Rb2LiNF6 (Fm-3m)

Rb2LiNF6 was modelled from Cs2NaNF6 (Fm-3m) by replacing Cs by Rb, then replacing Na by Li.

How was it computed?
Structure relaxed by HSE06 in our DFT code. Relaxed separately: r2SCAN (our DFT code) and the machine-learned potential PET-MAD-S 1.6.

Computing times, on virtual CPUs of a shared AMD EPYC server
Method | k-points | One run
HSE06 (our DFT code) | 5×5×5 | 22 s on 2 CPUs
HSE06 (VASP) | 3×3×3 | not given
r2SCAN (our DFT code) | 5×5×5 | 10 s on 1 CPU
r2SCAN+rVV10 (our DFT code) | 5×5×5 | 21 s on 1 CPU
SCAN+rVV10 (VASP) | 5×5×5 | not given
DD-r2SCANH (VASP) | 3×3×3 | not given
PET-MAD-S 1.6 | n/a | under 1 s on 1 CPU
One run is the wall time to compute the 10-atom cell from scratch, at fixed geometry with those k-points, plus any analysis of its bands, orbitals and charges, which differs between methods. One run of DD-r2SCANH (VASP) leaves out the run for its permittivity. Semilocal runs correct the energies, forces and stresses of HSE06 (VASP) for a coarse k-mesh, and a single run's time leaves them out.

A machine-learned potential finds that this structure, once disturbed, distorts and gains at least 194 meV per atom.

Where are the atoms?
The crystal is cubic (Fm-3m). Its primitive cell in POSCAR format:
Rb2LiNF6
1.0
0 4.0434 4.0434
4.0434 0 4.0434
4.0434 4.0434 0
N F Li Rb
1 6 1 2
Direct
0 0 0
0.2248 0.7752 0.7752
0.2248 0.7752 0.2248
0.7752 0.2248 0.7752
0.7752 0.7752 0.2248
0.2248 0.2248 0.7752
0.7752 0.2248 0.2248
0.5 0.5 0.5
0.25 0.25 0.25
0.75 0.75 0.75

What does the calculation predict?
Band gap (eV): HSE06 gives 4.09, r2SCAN gives 3.05
Formation energy (eV/atom): HSE06 gives −1.450, r2SCAN gives −1.702, PET-MAD-S 1.6 gives −1.715
Volume per atom (Å³): HSE06 gives 13.22, r2SCAN gives 12.93, PET-MAD-S 1.6 gives 13.02
Bulk modulus (GPa): PET-MAD-S 1.6 gives 52

In HSE06 the gap is indirect. The hybrid DD-r2SCANH in the program VASP disagrees on the band gap, giving 5.99 eV. LDA in the program Quantum ESPRESSO disagrees on the volume per atom, giving 11.97 Å³.

What is known of its stability?
At 0 K, PBEsol in our DFT code finds it unstable, with imaginary vibration at the zone centre (down to 300i cm⁻¹).